Tetragonal V5Co2Fe from first principles

This crystal was modelled from V5Ru2Fe (I4/mmm) by replacing Ru by Co.

The geometry is from PBEsol (VASP, 500 eV cutoff) under symmetry constraints. Single-point runs followed with r2SCAN (Quantum ESPRESSO). Values from the machine-learned potential SevenNet-l3i5 and BEEF-vdW (VASP) follow a separate relaxation.

Computing times, on virtual CPUs of a shared Intel Xeon server
Method | k-points | One run
PBEsol (VASP) | 8×8×8 | not given
BEEF-vdW (VASP) | 8×8×8 | not given
r2SCAN (Quantum ESPRESSO) | 8×8×8 | 17 min on 16 CPUs
r2SCAN+SOC (VASP) | 8×8×8 | not given
SevenNet-l3i5 | n/a | under 1 s on 1 CPU
One run is the wall time to compute the 8-atom cell from scratch, at fixed geometry with those k-points, plus any analysis of its bands, orbitals and charges, which differs between methods.

BEEF-vdW is a GGA with nonlocal correlation for dispersion forces, fitted with surface chemistry in mind. The density of states is a broadened average over interpolated bands, and can be 20% or more from the value at the Fermi level itself. Bulk V5Co2Fe was computed with parallel spins. At its relaxed geometry under PBEsol, the lower of two antiparallel starts ends within 15 meV per magnetic atom, so the true order is left open.

Property | Method and value
Formation energy (eV/atom) | PBEsol gives −0.134, SevenNet-l3i5 gives −0.147, BEEF-vdW gives −0.101
Spin moment per atom (μB) | PBEsol gives 0.30, r2SCAN gives 0.37, BEEF-vdW gives 0.34
Volume per atom (Å³) | PBEsol gives 11.73, SevenNet-l3i5 gives 12.28, BEEF-vdW gives 12.28
Bulk modulus (GPa) | SevenNet-l3i5 gives 177
Density of states at E_F (states/eV per atom) | PBEsol gives 1.10, r2SCAN gives 0.86, BEEF-vdW gives 0.99

It has no band gap in PBEsol, and the states at the Fermi level are mainly V d and Co d.

At 0 K, SevenNet-l3i5 finds no imaginary vibration in a supercell of 64 atoms.

The crystal is tetragonal (I4/mmm). Its primitive cell in POSCAR format:
V5Co2Fe
1.0
0 -4.0754 0
0 0 4.0754
-5.6524 2.0377 -2.0377
V Fe Co
5 1 2
Direct
0 0 0
0.8763 0.3763 0.7525
0.1237 0.6237 0.2475
0.3763 0.8763 0.7525
0.6237 0.1237 0.2475
0.5 0.5 0
0.7477 0.7477 0.4953
0.2523 0.2523 0.5047